Monoclinic WV2Re2Al from first principles

This crystal was modelled from WMn4Al (F-43m) by replacing Mn by Re, then making a 2 + 2 superlattice of Re and V (110) planes.

Method
Structure relaxed by r2SCAN in our DFT code. Relaxed separately: the hybrid HSE06 (our DFT code), PBEsol (our DFT code) and the hybrid HISS+SOC (our DFT code).

Computing times, on virtual CPUs of a shared AMD EPYC server
Method | k-points | One run
r2SCAN (our DFT code) | 6×6×4 | 2.2 min on 1 CPU
r2SCAN (VASP) | 6×6×4 | not given
PBEsol (our DFT code) | 6×6×4 | 96 s on 1 CPU
rMS-RPBEl (VASP) | 6×6×4 | not given
r2SCAN+SOC (our DFT code) | 6×6×4 | 3.3 min on 2 CPUs
HSE06 (our DFT code) | 6×6×4 | 2.4 min on 6 CPUs
HISS+SOC (our DFT code) | 6×6×4 | 8.1 min on 16 CPUs
One run is the wall time to compute the 12-atom cell from scratch, at fixed geometry with those k-points, plus any analysis of its bands, orbitals and charges, which differs between methods.

HSE06 tends to make a metal's bands too wide and its moments too large, so a GGA is often nearer to measurement. HISS+SOC tends to make a metal's bands too wide and its moments too large, so a GGA is often nearer to measurement. HISS is a doubly range-separated hybrid on PBE, with exact exchange only at middle range. The density of states is a broadened average over interpolated bands, and can be 20% or more from the value at the Fermi level itself.

Structure
The crystal is monoclinic (Pm). Its primitive cell in POSCAR format:
WV2Re2Al
1.0
-0.0033 0 -4.9768
0 -5.0376 0
-7.0827 0 -0.0046
Al V Re W
2 4 4 2
Direct
0.9948 0.5 0.744
0.5021 0 0.2553
0.9918 0.2489 0.3747
0.7531 0 0.6188
0.9918 0.7511 0.3747
0.752 0.5 0.1312
0.5109 0.7498 0.8762
0.2467 0.5 0.1318
0.5109 0.2502 0.8762
0.2454 0 0.6167
0.0037 0 0.9988
0.4967 0.5 0.5014

Properties
Formation energy (eV/atom): r2SCAN gives −0.070, HSE06 gives −0.112, PBEsol gives −0.028
Volume per atom (Å³): r2SCAN gives 14.80, HSE06 gives 14.66, PBEsol gives 14.60, HISS+SOC gives 14.59
Density of states within 0.4 eV of E_F (states/eV per atom): r2SCAN gives 0.55, HSE06 gives 0.39, PBEsol gives 0.61, HISS+SOC gives 0.35

It has no band gap in r2SCAN, and the states at the Fermi level are mainly V d and Re d. It has none in HSE06 or HISS+SOC either.

Stability
At 0 K, the machine-learned potential MACE-MPA-0 finds no imaginary vibration in a supercell of 48 atoms.